Relaxed structures: Ge4Si

One point defect at a time was put into Ge4Si: Si vacancy (site 2 of 2); Ge vacancy (site 2 of 8); Ge vacancy (site 5 of 8). The perfect cell has 50 atoms. Its lattice was held, and the atoms relaxed.

A neutral Si vacancy (site 2 of 2) in Ge4Si (Cm), 50-atom cell, relaxed in r2SCAN:
49
Lattice="4.7945 0 -8.4714 -8.3855 0 -8.4686 -6.59 9.9423 0.0014" pbc="T T T"
Si -3.595 0 -16.922
Ge -4.772 0 -14.816
Ge -4.771 3.975 -14.824
Si -4.192 1.986 -13.564
Ge -1.828 1.969 -13.107
Ge -8.418 7.974 -13.105
Ge -1.134 0 -11.821
Ge 1.359 0 -11.787
Ge -1.191 3.965 -11.831
Ge -7.781 5.978 -11.83
Ge -5.397 1.964 -11.491
Ge -5.353 5.976 -11.463
Ge -4.782 0 -10.165
Ge -4.797 3.963 -10.17
Ge -4.789 8.025 -10.238
Ge -2.361 0 -9.675
Ge -8.979 1.98 -9.704
Ge -2.378 3.968 -9.669
Ge -8.968 5.975 -9.668
Ge -2.389 7.962 -9.705
Si -1.801 1.969 -8.399
Si -8.386 3.963 -8.445
Si -1.796 5.98 -8.447
Si -8.391 7.973 -8.398
Ge 0.579 1.966 -8.093
Ge -6.011 7.977 -8.091
Ge -6.012 0 -8.032
Ge -6 3.966 -8.04
Ge 0.59 5.976 -8.042
Ge 1.166 0 -6.76
Ge 1.193 3.966 -6.78
Ge -5.397 5.977 -6.779
Ge -5.331 1.961 -6.726
Ge -11.921 7.981 -6.725
Ge -2.976 5.967 -6.354
Ge -2.891 1.889 -6.229
Ge -9.481 8.053 -6.228
Si -2.391 3.969 -5.093
Si -8.981 5.974 -5.092
Si -2.397 7.956 -5.094
Ge -0.318 0 -4.771
Ge -0.036 3.981 -4.642
Ge -6.626 5.962 -4.641
Ge 0.532 1.933 -3.421
Ge -6.058 8.009 -3.42
Ge -3.558 3.966 -2.993
Ge -3.601 7.978 -3.021
Ge -2.994 1.917 -1.768
Ge -3.001 5.979 -1.7

A neutral Si vacancy (site 2 of 2) in Ge4Si (Cm), 50-atom cell, relaxed in PBEsol:
49
Lattice="4.7948 0 -8.4651 -8.3801 0 -8.4589 -6.5875 9.9375 0.0031" pbc="T T T"
Si -3.586 0 -16.907
Ge -7.78 5.986 -16.482
Ge -4.766 3.978 -14.809
Si -4.182 1.985 -13.556
Ge -1.816 1.959 -13.1
Ge -8.403 7.978 -13.096
Ge -1.094 0 -11.8
Ge -1.183 3.96 -11.816
Ge -7.771 5.978 -11.813
Ge -5.413 1.954 -11.489
Ge -5.337 5.979 -11.458
Ge -4.766 0 -10.152
Ge -4.795 3.96 -10.166
Ge -4.79 8.052 -10.249
Ge -2.342 0 -9.653
Ge -8.975 1.977 -9.704
Ge -2.387 7.96 -9.707
Ge -2.372 3.95 -9.646
Ge -8.96 5.988 -9.643
Si -8.375 3.956 -8.441
Si -1.788 5.981 -8.444
Si -1.816 1.965 -8.349
Si -8.403 7.972 -8.346
Ge 0.573 1.951 -8.097
Ge -6.014 7.986 -8.094
Ge -6.001 0 -8.008
Ge -5.987 3.951 -8.02
Ge 1.19 3.952 -6.782
Ge -5.397 5.986 -6.779
Ge 1.133 0 -6.719
Ge -5.272 1.956 -6.706
Ge -11.859 7.981 -6.703
Ge 3.594 0 -6.344
Ge -2.973 5.959 -6.347
Ge -2.823 1.758 -6.115
Ge -9.41 8.18 -6.112
Si -2.396 3.946 -5.116
Si -8.983 5.992 -5.113
Si -2.39 7.953 -5.094
Ge -0.533 0 -4.822
Ge -0.043 3.977 -4.634
Ge -6.631 5.96 -4.631
Ge 0.507 1.891 -3.454
Ge -6.08 8.047 -3.451
Ge -3.37 0 -3.425
Ge -3.544 3.958 -2.996
Ge -3.62 7.983 -3.027
Ge -2.997 1.886 -1.787
Ge -3.002 5.978 -1.704

A neutral Ge vacancy (site 2 of 8) in Ge4Si (Cm), 50-atom cell, relaxed in r2SCAN:
49
Lattice="4.7945 0 -8.4714 -8.3855 0 -8.4686 -6.59 9.9423 0.0014" pbc="T T T"
Ge -7.177 4.002 -15.216
Ge -4.739 3.989 -14.819
Si -4.167 1.96 -13.6
Si -10.757 7.982 -13.599
Ge -1.811 1.624 -13.119
Ge -8.415 4.074 -13.105
Ge -8.401 8.318 -13.117
Ge -1.216 3.771 -11.864
Ge -7.805 6.171 -11.863
Ge -7.79 2.021 -11.84
Ge -5.346 1.975 -11.51
Ge -5.384 5.991 -11.466
Ge -11.936 7.967 -11.508
Ge 0.958 0 -11.37
Ge -4.618 0 -10.251
Ge 1.786 1.972 -10.152
Ge -4.792 3.966 -10.187
Ge -4.804 7.971 -10.15
Ge -2.114 0 -9.858
Ge -8.959 1.982 -9.688
Ge -2.378 3.935 -9.695
Ge -8.968 6.008 -9.694
Ge -2.369 7.96 -9.689
Si -8.35 0 -8.462
Si -8.395 3.996 -8.466
Si -1.805 5.946 -8.468
Si -1.802 1.95 -8.446
Si -8.392 7.992 -8.445
Ge -5.931 0 -8.14
Ge -6.024 3.967 -8.058
Ge 0.566 5.975 -8.06
Ge 0.556 2.02 -8.028
Ge -6.034 7.923 -8.026
Ge 1.138 0 -6.768
Ge -5.397 1.957 -6.777
Ge -11.987 7.985 -6.775
Ge -5.381 5.94 -6.746
Ge 3.578 0 -6.376
Ge -2.976 1.966 -6.33
Ge -2.943 5.954 -6.349
Ge -9.566 7.976 -6.328
Si -2.39 3.973 -5.088
Si -8.98 5.969 -5.086
Si -2.523 0 -4.998
Ge -0.104 0 -4.62
Ge -6.62 5.868 -4.635
Ge -5.994 7.921 -3.37
Ge -3.588 3.952 -2.996
Ge -2.996 5.976 -1.717

A neutral Ge vacancy (site 2 of 8) in Ge4Si (Cm), 50-atom cell, relaxed in PBEsol:
49
Lattice="4.7948 0 -8.4651 -8.3801 0 -8.4589 -6.5875 9.9375 0.0031" pbc="T T T"
Si -3.564 0 -16.9
Ge -7.166 3.97 -15.22
Ge -7.204 7.985 -15.153
Ge -4.773 0 -14.795
Ge -4.719 3.956 -14.779
Si -4.1 1.946 -13.535
Si -10.688 7.992 -13.532
Ge -8.417 4.046 -13.105
Ge -1.73 1.573 -12.941
Ge -8.318 8.365 -12.938
Ge -1.212 3.816 -11.859
Ge -7.8 6.122 -11.856
Ge -7.783 2.012 -11.83
Ge 0.806 0 -11.545
Ge -5.345 1.96 -11.473
Ge -5.374 5.98 -11.452
Ge -11.933 7.978 -11.47
Ge -4.647 0 -10.162
Ge 1.758 1.908 -10.218
Ge -4.775 3.961 -10.162
Ge -11.363 5.976 -10.159
Ge -4.829 8.029 -10.215
Ge -2.141 0 -10.031
Ge -8.983 1.967 -9.684
Ge -2.357 3.943 -9.673
Ge -8.945 5.994 -9.67
Ge -2.396 7.97 -9.687
Si -1.819 1.9 -8.499
Si -1.805 5.962 -8.452
Si -8.406 8.038 -8.495
Si -8.393 3.975 -8.448
Ge -5.964 0 -8.068
Ge 0.548 1.995 -8.07
Ge -6.039 7.942 -8.066
Ge -6.014 3.95 -8.024
Ge 0.573 5.988 -8.027
Ge 1.171 0 -6.774
Ge -5.373 5.968 -6.758
Ge -5.412 1.953 -6.691
Ge -2.966 1.954 -6.36
Ge -9.553 7.983 -6.357
Ge -2.926 5.981 -6.317
Si -2.398 3.961 -5.102
Si -8.986 5.976 -5.099
Si -2.477 0 -5.025
Ge -0.081 0 -4.642
Ge -6.624 5.892 -4.643
Ge -5.991 7.925 -3.368
Ge -3.582 3.958 -2.99

A neutral Ge vacancy (site 5 of 8) in Ge4Si (Cm), 50-atom cell, relaxed in r2SCAN:
49
Lattice="4.7945 0 -8.4714 -8.3855 0 -8.4686 -6.59 9.9423 0.0014" pbc="T T T"
Ge -7.799 6.169 -16.512
Ge -7.19 4.074 -15.268
Ge -4.63 0 -14.919
Ge -4.768 3.968 -14.828
Si -4.177 1.966 -13.585
Si -4.211 5.95 -13.569
Si -10.767 7.976 -13.584
Ge -1.821 1.958 -13.13
Ge -8.411 7.984 -13.129
Ge -7.766 2.022 -11.882
Ge -1.304 0 -11.761
Ge -1.193 3.965 -11.846
Ge -7.783 5.977 -11.844
Ge 1.178 0 -11.475
Ge -5.353 1.934 -11.479
Ge -5.357 5.944 -11.461
Ge -11.943 8.009 -11.478
Ge -4.778 3.928 -10.172
Ge -11.368 6.014 -10.17
Ge -4.783 7.964 -10.177
Ge -5.103 0 -9.947
Ge -8.935 1.977 -9.72
Ge -2.365 3.968 -9.677
Ge -8.955 5.974 -9.676
Ge -2.345 7.965 -9.722
Ge -2.556 0 -9.61
Si -8.161 0 -8.57
Si -8.37 3.953 -8.46
Si -1.78 5.99 -8.462
Si -1.819 1.975 -8.422
Si -8.409 7.968 -8.421
Ge 0.571 2.018 -8.066
Ge -6.019 7.924 -8.064
Ge -6.004 3.773 -8.042
Ge 1.265 0 -6.807
Ge -5.411 1.614 -6.794
Ge -5.394 5.868 -6.798
Ge -12.001 8.329 -6.793
Ge -2.972 5.974 -6.358
Ge -2.989 1.967 -6.32
Ge -9.579 7.975 -6.318
Si -2.354 0 -5.08
Si -2.416 3.993 -5.099
Ge 0.021 0 -4.662
Ge -0.043 4.003 -4.688
Ge -6.633 5.939 -4.686
Ge -5.971 7.92 -3.412
Ge -3.561 3.998 -2.991
Ge -2.988 1.978 -1.707

A neutral Ge vacancy (site 5 of 8) in Ge4Si (Cm), 50-atom cell, relaxed in PBEsol:
49
Lattice="4.7948 0 -8.4651 -8.3801 0 -8.4589 -6.5875 9.9375 0.0031" pbc="T T T"
Ge -7.795 6.093 -16.485
Ge -7.174 4.033 -15.234
Ge -4.67 0 -14.857
Ge -4.75 3.958 -14.792
Si -4.174 1.958 -13.529
Si -10.762 7.979 -13.526
Ge -1.794 1.956 -13.205
Ge -8.382 7.981 -13.202
Ge -1.196 3.947 -11.861
Ge -7.784 5.991 -11.858
Ge -1.259 0 -11.824
Ge -7.755 1.993 -11.819
Ge 1.2 0 -11.481
Ge -5.345 5.965 -11.459
Ge -5.332 1.882 -11.401
Ge -11.919 8.055 -11.398
Ge -4.792 3.942 -10.169
Ge -11.38 5.996 -10.166
Ge -4.736 7.978 -10.15
Ge -5.039 0 -9.749
Ge -2.504 0 -9.677
Ge -2.375 3.96 -9.683
Ge -8.962 5.977 -9.68
Ge -8.881 1.92 -9.623
Ge -2.293 8.018 -9.626
Si -8.367 3.969 -8.451
Si -1.779 5.968 -8.454
Si -7.992 0 -8.358
Si -1.81 1.961 -8.441
Si -8.398 7.976 -8.438
Ge 0.573 2.005 -8.054
Ge -6.015 7.932 -8.051
Ge -6.003 3.844 -8.023
Ge -5.52 1.572 -6.992
Ge -12.107 8.365 -6.989
Ge 1.246 0 -6.775
Ge -5.381 5.904 -6.772
Ge -3.068 1.952 -6.376
Ge -9.655 7.985 -6.373
Ge -2.957 5.979 -6.33
Si -2.392 0 -5.12
Si -2.428 3.954 -5.122
Si -9.015 5.984 -5.119
Ge -0.049 3.968 -4.662
Ge -6.636 5.97 -4.659
Ge -0.021 0 -4.648
Ge -5.962 7.944 -3.357
Ge -3.552 3.973 -2.997
Ge -2.943 1.959 -1.688
